Cubic Ba3MgN from first principles

This crystal was derived from Sr3MgN (Pm-3m) by replacing Sr by Ba.

How was it computed?
r2SCAN: meta-GGA DFT (our DFT code), gave the structure
HSE06: hybrid DFT (our DFT code), relaxed for itself

Computing times, on virtual CPUs of a shared Intel Xeon server
Method | k-points | One run
r2SCAN (our DFT code) | 7×7×7 | 30 s on 1 CPU
r2SCAN+D3(BJ) (VASP) | 7×7×7 | not given
HSE06 (our DFT code) | 6×6×6 | 57 s on 4 CPUs
HSE12+SOC (our DFT code) | 6×6×6 | 3.2 min on 12 CPUs
One run is the wall time to compute the 5-atom cell from scratch, at fixed geometry with those k-points, plus any analysis of its bands, orbitals and charges, which differs between methods.

A machine-learned potential finds that this structure, once disturbed, distorts and gains at least 37 meV per atom. The plasma energy is the unscreened one, from the bands' slopes on the Fermi surface, which was sampled on a fine grid of its own, and not on the k-mesh. It is not the plasmon's energy, which is shifted by transitions between bands. Among metals that have been measured, Drude fits to optical data mostly come within 10% of such values for simple and noble metals. They are up to about 40% lower for transition metals and their compounds, and lower still for strongly correlated ones. The product ρλ of resistivity and mean free path follows from the Fermi surface alone, which was sampled on a fine grid of its own, and not on the k-mesh. It assumes one mean free path λ for all electrons, and gives neither ρ nor λ by itself. The smaller it is, the less resistivity a thin film's or wire's surfaces add. As a guide to real films it is rough: among metals that have been measured, fits to resistivity against thickness match it for some, and are larger for most, at times tenfold. HSE06 tends to make a metal's bands too wide and its moments too large, so a GGA is often nearer to measurement.

Where are the atoms?
The crystal is cubic (Pm-3m). Its primitive cell in fractional coordinates:
a, b, c = 5.675, 5.675, 5.675 Å; α, β, γ = 90°, 90°, 90°
N 0.5 0.5 0.5
Mg 0 0 0
Ba 0 0.5 0.5
Ba 0.5 0 0.5
Ba 0.5 0.5 0

What is known of its stability?
At 0 K, PBEsol in our DFT code finds it unstable, with imaginary vibration at the zone centre (down to 201i cm⁻¹).

What does the calculation predict?
Method | Formation energy (eV/atom) | Volume per atom (Å³) | Drude plasma energy (mean over directions), in eV | Resistivity times mean free path, ρλ (mean over directions), in 10⁻¹⁶ Ω m²
r2SCAN | −0.274 | 36.56 | 2.99 | 23.3
HSE06 | −0.168 | 36.53 | n/a | n/a

It has no band gap in r2SCAN, and the states at the Fermi level are mainly Ba s and Ba d. It has none in HSE06 or HSE12+SOC either.